Relaxed structures from a DFT study of interstitial Mo in TiO2 (I41/amd)

They can include metastable forms and reference structures, such as a clean host or a free molecule. Learned potentials proposed many of the starting structures, and made any amorphous part.

A periodic cell (MoO48Ti24, charge +2, net moment 2 μB), relaxed in HSE06:
73
Lattice="0 0 9.58 -7.5551 7.5551 0 -9.4438 -1.8888 4.79" pbc="T T T"
Ti -3.79 2.855 1.2
Ti -7.477 6.708 1.323
O -5.685 2.905 1.611
O -9.481 6.764 1.712
O -7.559 2.829 3.177
O -3.792 2.796 3.161
O -11.4 6.633 3.244
O -7.552 6.617 3.232
Ti -9.434 2.811 3.573
Ti -5.671 2.825 3.593
Ti -5.763 -0.937 3.652
Ti -9.486 6.645 3.666
O -9.459 0.936 4.009
O -5.724 0.947 4.017
O -1.9 0.956 4.034
O -13.23 4.717 4.01
O -9.45 4.727 3.988
O -5.635 4.722 4.002
O -9.461 2.828 5.549
O -9.417 -0.936 5.572
O -5.725 -0.938 5.581
O -13.222 2.825 5.557
O -5.637 2.837 5.566
O -9.467 6.612 5.594
Ti -13.241 4.721 5.936
Ti -9.43 4.694 5.915
Ti -5.599 4.721 5.931
Ti -9.455 0.965 5.999
Ti -5.69 0.96 5.989
Ti -1.928 0.972 6.01
O -7.517 4.706 6.339
O -11.344 0.934 6.405
O -7.569 0.988 6.421
O -3.802 0.955 6.406
O -15.101 4.7 6.414
O -11.364 4.722 6.351
O -9.435 4.574 7.871
O -5.614 4.726 7.936
O -5.675 0.879 7.972
O -9.46 0.961 7.968
O -1.917 0.955 7.971
O -13.258 4.75 7.958
Ti -7.432 4.618 8.241
Ti -11.438 4.63 8.261
Ti -11.349 0.93 8.373
Ti -7.571 0.929 8.382
Ti -3.816 0.965 8.372
Ti -15.118 4.729 8.436
O -7.582 -0.93 8.816
O -11.388 2.831 8.801
O -7.483 2.83 8.801
O -3.776 2.826 8.791
O -11.196 6.578 8.795
O -7.715 6.561 8.778
Mo -9.458 5.669 9.581
O -11.346 0.959 10.364
O -7.585 0.958 10.371
O -3.878 0.954 10.361
O -15.129 4.733 10.362
O -11.201 4.779 10.384
O -7.721 4.761 10.368
Ti -7.631 -0.931 10.78
Ti -11.322 2.82 10.781
Ti -7.545 2.82 10.791
Ti -11.485 6.721 10.922
O -9.479 -0.924 11.201
O -5.747 -0.942 11.226
O -9.443 2.829 11.191
O -13.188 2.9 11.173
O -7.617 -1.005 12.78
O -11.326 2.819 12.751
Ti -9.482 -0.924 13.172
Ti -13.174 2.826 13.172
